Crystal record: YRu3In2 (P6/mmm)

YRu3In2 was modelled from YRu3Sn2 (P6/mmm; itself made from YRu3Si2 by substitution) by replacing Sn by In.

How was it computed?
We optimised the atoms and lattice with plane-wave PBEsol in Quantum ESPRESSO, keeping the symmetry. For comparison we relaxed it with the machine-learned potential PET-OMat-S.

Computing times, on virtual CPUs of a shared server
Method | k-points | One run
PBEsol (Quantum ESPRESSO) | 8×8×9 | 2.6 min on 8 CPUs
PET-OMat-S | n/a | under 1 s on 1 CPU
One run is the wall time to compute the 6-atom cell from scratch, at fixed geometry with those k-points, plus any analysis of its bands, orbitals and charges, which differs between methods.

A machine-learned potential finds that this structure, once disturbed, distorts and gains at least 104 meV per atom. The density of states is a broadened average over interpolated bands, and can be 20% or more from the value at the Fermi level itself. The spins were started parallel, and another order may lie lower.

Where are the atoms?
data_YRu3In2
_symmetry_space_group_name_H-M 'P6/mmm'
_symmetry_Int_Tables_number 191
_cell_length_a 5.482
_cell_length_b 5.482
_cell_length_c 4.323
_cell_angle_alpha 90
_cell_angle_beta 90
_cell_angle_gamma 120
loop_
_atom_site_label
_atom_site_fract_x
_atom_site_fract_y
_atom_site_fract_z
Y1 0 0 0
Ru1 0 0.5 0.5
In1 0.3333 0.6667 0

What does the calculation predict?
Property | PBEsol | PET-OMat-S
Formation energy (eV/atom) | 0.102 | 0.083
Spin moment per atom (μB) | 0.27 | n/a
Volume per atom (Å³) | 18.75 | 19.52
Bulk modulus (GPa) | n/a | 129
Density of states at E_F (states/eV per atom) | 1.09 | n/a

It has no band gap in PBEsol, and the states at the Fermi level are mainly Ru d.

What is known of its stability?
At 0 K, PET-OMat-S finds it unstable, with imaginary vibration at the zone centre (down to 103i cm⁻¹). In PBEsol it is unstable against its elements.